Relaxed structures: BaPdSn

Films of BaPdSn with (001) faces were cut to different thicknesses. Each has the bulk's composition, and bare surfaces. Indices refer to the conventional cell of the ordered crystal (P213). The in-plane lattice was held at the bulk's, and all atoms relaxed.

The (001) surface of BaPdSn (P213), 3.5 Å film, relaxed in PBEsol:
6
Lattice="7.0785 0 0 0 7.0785 0 0 0 15.4014" pbc="T T F"
Pd 1.029 1.445 6.65
Ba 2.934 3.794 6.836
Sn 6.536 3.252 7.591
Sn 2.997 0.287 7.81
Ba 6.473 6.824 8.566
Pd 4.568 2.094 8.751

The (001) surface of BaPdSn (P213), 7.1 Å film, relaxed in PBEsol:
12
Lattice="7.0785 0 0 0 7.0785 0 0 0 18.9405" pbc="T T F"
Sn 5.958 3.242 6.723
Ba 2.594 3.865 7.024
Pd 0.666 1.733 7.803
Ba 6.264 6.313 8.241
Sn 2.805 0.473 8.579
Pd 4.87 2.071 8.765
Pd 2.209 5.61 10.175
Sn 4.273 4.012 10.361
Ba 0.814 2.773 10.699
Pd 6.413 5.272 11.137
Ba 4.484 0.326 11.916
Sn 1.121 6.781 12.218

The (001) surface of BaPdSn (P213), 10.6 Å film, relaxed in PBEsol:
18
Lattice="7.0785 0 0 0 7.0785 0 0 0 22.4797" pbc="T T F"
Sn 6.206 3.66 6.761
Ba 2.793 4.172 7.089
Pd 0.776 1.91 7.7
Sn 2.982 0.714 8.403
Pd 5.042 2.319 8.646
Ba 6.428 6.516 8.619
Pd 2.455 5.884 10.125
Sn 4.307 4.067 10.452
Ba 0.746 2.916 10.579
Ba 4.285 0.623 11.901
Sn 0.767 6.55 12.028
Pd 5.995 4.734 12.355
Pd 1.503 1.221 13.833
Ba 2.888 4.101 13.861
Sn 6.521 2.825 14.077
Pd 4.316 1.629 14.78
Ba 6.332 6.446 15.391
Sn 2.667 6.958 15.719

The (001) surface of BaPdSn (P213), 14.2 Å film, relaxed in PBEsol:
24
Lattice="7.0785 0 0 0 7.0785 0 0 0 26.0188" pbc="T T F"
Sn 6.065 3.484 6.729
Ba 2.645 4.05 7.094
Pd 0.641 1.777 7.73
Sn 2.872 0.618 8.404
Ba 6.254 6.367 8.584
Pd 4.932 2.203 8.664
Pd 2.354 5.767 10.053
Sn 4.139 3.931 10.449
Ba 0.612 2.762 10.626
Sn 0.64 6.351 11.914
Ba 4.189 0.555 12.023
Pd 5.826 4.606 12.316
Pd 1.252 1.067 13.703
Ba 2.889 4.094 13.996
Sn 6.439 2.812 14.104
Ba 6.466 6.302 15.393
Sn 2.939 0.391 15.57
Pd 4.725 2.228 15.966
Ba 0.825 2.828 17.435
Pd 2.147 5.742 17.355
Sn 4.206 4.157 17.615
Pd 6.437 5.317 18.289
Ba 4.433 0.511 18.924
Sn 1.013 7.024 19.289
